Nb2W3C2N3 (P1)

Nb2W3C2N3 was modelled from W5C2N3 (C2; itself made from WN by substitution) by replacing 40% of the W by Nb in an ordered pattern.

We optimised the atoms and lattice with plane-wave r2SCAN in VASP. For comparison we relaxed it with the machine-learned potential MACE-MPA-0.

Computing times, on virtual CPUs of a shared Intel Xeon server
Method | k-points | One run
r2SCAN (VASP) | 7×7×8 | not given
r2SCAN (GPAW) | 7×7×8 | 14 min on 8 CPUs
LAK (VASP) | 7×7×8 | not given
MACE-MPA-0 | n/a | under 1 s on 1 CPU
One run is the wall time to compute the 10-atom cell from scratch, at fixed geometry with those k-points, plus any analysis of its bands, orbitals and charges, which differs between methods.

The formation energy's elemental references include diamond-cubic C. The density of states is a broadened average over interpolated bands, and can be 20% or more from the value at the Fermi level itself.

The crystal is triclinic (P1). Its primitive cell in fractional coordinates:
a, b, c = 5.819, 5.817, 4.087 Å; α, β, γ = 101.63°, 101.57°, 51.66°
C 0.1346 0.6674 0.7052
C 0.3282 0.8715 0.2983
N 0.5329 0.0646 0.8951
N 0.9327 0.4628 0.097
N 0.7366 0.2691 0.505
W 0.9031 0.0983 0.9981
W 0.0998 0.299 0.6019
W 0.499 0.7002 0.7989
Nb 0.3005 0.5004 0.2005
Nb 0.6992 0.9001 0.4

Method | Formation energy (eV/atom) | Volume per atom (Å³) | Bulk modulus (GPa) | Density of states within 0.4 eV of E_F (states/eV per atom)
r2SCAN | −0.661 | 10.58 | n/a | 0.19
MACE-MPA-0 | −0.384 | 10.50 | 364 | n/a

It has no band gap in r2SCAN, and the states at the Fermi level are mainly W d and Nb d.

At 0 K, MACE-MPA-0 finds no imaginary vibration in a supercell of 80 atoms. Its r2SCAN energy of mixing from W5C2N3 and Nb5C2N3 in the C2 structure is −116 meV/atom.